Relaxed structures: Cu2CdGeSe4

In Cu2CdGeSe4, one Cu atom in 8 was replaced by Mg, Zn or Ag. All runs used one cell of 32 atoms, in which the atoms and the lattice relaxed.

Cu2CdGeSe4 (I-42m), relaxed in HSEsol+SOC:
{"group": "I-42m", "cell": {"a": 5.723, "c": 10.999}, "sites": [["Cd", "2a", 0, 0, 0], ["Cu", "4d", 0, 0.5, 0.25], ["Ge", "2b", 0, 0, 0.5], ["Se", "8i", 0.2301, 0.2301, 0.6337]]}

Mg substituting for Cu in Cu2CdGeSe4 (I-42m), 1 in 8, relaxed in r2SCAN:
{"group": "I-4", "cell": {"a": 8.229, "c": 22.398}, "sites": [["Cd", "8g", 0.2433, 0.7481, 0.3782], ["Cu", "2a", 0, 0, 0], ["Cu", "2b", 0, 0, 0.5], ["Cu", "2c", 0, 0.5, 0.25], ["Cu", "4e", 0, 0, 0.2535], ["Cu", "4f", 0, 0.5, 0.5004], ["Ge", "8g", 0.2449, 0.2499, 0.3765], ["Mg", "2d", 0, 0.5, 0.75], ["Se", "8g", 0.0145, 0.2371, 0.8115], ["Se", "8g", 0.0155, 0.2517, 0.3073], ["Se", "8g", 0.0171, 0.7502, 0.5565], ["Se", "8g", 0.0193, 0.7494, 0.0558]]}

Mg substituting for Cu in Cu2CdGeSe4 (I-42m), 1 in 8, relaxed in PBEsol:
{"group": "I-4", "cell": {"a": 8.17, "c": 22.255}, "sites": [["Cd", "8g", 0.2436, 0.7485, 0.378], ["Cu", "2a", 0, 0, 0], ["Cu", "2b", 0, 0, 0.5], ["Cu", "2c", 0, 0.5, 0.25], ["Cu", "4e", 0, 0, 0.2536], ["Cu", "4f", 0, 0.5, 0.5007], ["Ge", "8g", 0.2441, 0.2504, 0.3768], ["Mg", "2d", 0, 0.5, 0.75], ["Se", "8g", 0.0134, 0.2347, 0.8113], ["Se", "8g", 0.0134, 0.2518, 0.3065], ["Se", "8g", 0.015, 0.7504, 0.5557], ["Se", "8g", 0.0166, 0.7491, 0.0547]]}

Zn substituting for Cu in Cu2CdGeSe4 (I-42m), 1 in 8, relaxed in r2SCAN:
{"group": "I-4", "cell": {"a": 8.208, "c": 22.31}, "sites": [["Cd", "8g", 0.2446, 0.7493, 0.3771], ["Cu", "2a", 0, 0, 0], ["Cu", "2b", 0, 0, 0.5], ["Cu", "2c", 0, 0.5, 0.25], ["Cu", "4e", 0, 0, 0.2526], ["Cu", "4f", 0, 0.5, 0.0011], ["Ge", "8g", 0.2466, 0.2476, 0.3757], ["Se", "8g", 0.0135, 0.2449, 0.8087], ["Se", "8g", 0.016, 0.2512, 0.3071], ["Se", "8g", 0.0163, 0.7493, 0.5562], ["Se", "8g", 0.0193, 0.7511, 0.057], ["Zn", "2d", 0, 0.5, 0.75]]}

Zn substituting for Cu in Cu2CdGeSe4 (I-42m), 1 in 8, relaxed in PBEsol:
{"group": "I-4", "cell": {"a": 8.146, "c": 22.175}, "sites": [["Cd", "8g", 0.245, 0.7497, 0.377], ["Cu", "2a", 0, 0, 0], ["Cu", "2b", 0, 0, 0.5], ["Cu", "2c", 0, 0.5, 0.25], ["Cu", "4e", 0, 0, 0.2526], ["Cu", "4f", 0, 0.5, 0.0011], ["Ge", "8g", 0.2463, 0.2478, 0.3759], ["Se", "8g", 0.0123, 0.2437, 0.8083], ["Se", "8g", 0.014, 0.2513, 0.3063], ["Se", "8g", 0.0144, 0.7493, 0.5553], ["Se", "8g", 0.0169, 0.751, 0.0561], ["Zn", "2d", 0, 0.5, 0.75]]}

Ag substituting for Cu in Cu2CdGeSe4 (I-42m), 1 in 8, relaxed in r2SCAN:
{"group": "I-4", "cell": {"a": 8.206, "c": 22.314}, "sites": [["Ag", "2d", 0, 0.5, 0.75], ["Cd", "8g", 0.2471, 0.7486, 0.3768], ["Cu", "2a", 0, 0, 0], ["Cu", "2b", 0, 0, 0.5], ["Cu", "2c", 0, 0.5, 0.25], ["Cu", "4e", 0, 0, 0.2528], ["Cu", "4f", 0, 0.5, 0.5026], ["Ge", "8g", 0.246, 0.7475, 0.1234], ["Se", "8g", 0.019, 0.7469, 0.0551], ["Se", "8g", 0.0195, 0.2514, 0.3079], ["Se", "8g", 0.0199, 0.2335, 0.8126], ["Se", "8g", 0.0207, 0.7516, 0.5578]]}

Ag substituting for Cu in Cu2CdGeSe4 (I-42m), 1 in 8, relaxed in PBEsol:
{"group": "I-4", "cell": {"a": 8.148, "c": 22.156}, "sites": [["Ag", "2d", 0, 0.5, 0.75], ["Cd", "8g", 0.2469, 0.7485, 0.3767], ["Cu", "2a", 0, 0, 0], ["Cu", "2b", 0, 0, 0.5], ["Cu", "2c", 0, 0.5, 0.25], ["Cu", "4e", 0, 0, 0.2526], ["Cu", "4f", 0, 0.5, 0.5025], ["Ge", "8g", 0.2463, 0.7476, 0.1235], ["Se", "8g", 0.017, 0.7472, 0.0543], ["Se", "8g", 0.0175, 0.2513, 0.3069], ["Se", "8g", 0.0175, 0.2342, 0.8115], ["Se", "8g", 0.0182, 0.7515, 0.5569]]}

Ag substituting for Cu in Cu2CdGeSe4 (I-42m), 1 in 8, relaxed in HSE06:
{"group": "I-4", "cell": {"a": 8.222, "c": 22.509}, "sites": [["Ag", "2d", 0, 0.5, 0.75], ["Cd", "8g", 0.2474, 0.7486, 0.3769], ["Cu", "2a", 0, 0, 0], ["Cu", "2b", 0, 0, 0.5], ["Cu", "2c", 0, 0.5, 0.25], ["Cu", "4e", 0, 0, 0.2528], ["Cu", "4f", 0, 0.5, 0.5026], ["Ge", "8g", 0.246, 0.7478, 0.1234], ["Se", "8g", 0.0203, 0.7469, 0.0565], ["Se", "8g", 0.021, 0.2515, 0.3095], ["Se", "8g", 0.021, 0.235, 0.8134], ["Se", "8g", 0.0222, 0.7516, 0.5591]]}

Ag substituting for Cu in Cu2CdGeSe4 (I-42m), 1 in 8, relaxed in HSEsol+SOC:
{"group": "I-4", "cell": {"a": 8.123, "c": 22.185}, "sites": [["Ag", "2d", 0, 0.5, 0.75], ["Cd", "8g", 0.2471, 0.7486, 0.3768], ["Cu", "2a", 0, 0, 0], ["Cu", "2b", 0, 0, 0.5], ["Cu", "2c", 0, 0.5, 0.25], ["Cu", "4e", 0, 0, 0.2528], ["Cu", "4f", 0, 0.5, 0.5027], ["Ge", "8g", 0.246, 0.7478, 0.1235], ["Se", "8g", 0.0193, 0.7469, 0.0559], ["Se", "8g", 0.0198, 0.2349, 0.8129], ["Se", "8g", 0.0201, 0.2516, 0.3088], ["Se", "8g", 0.0211, 0.7517, 0.5586]]}
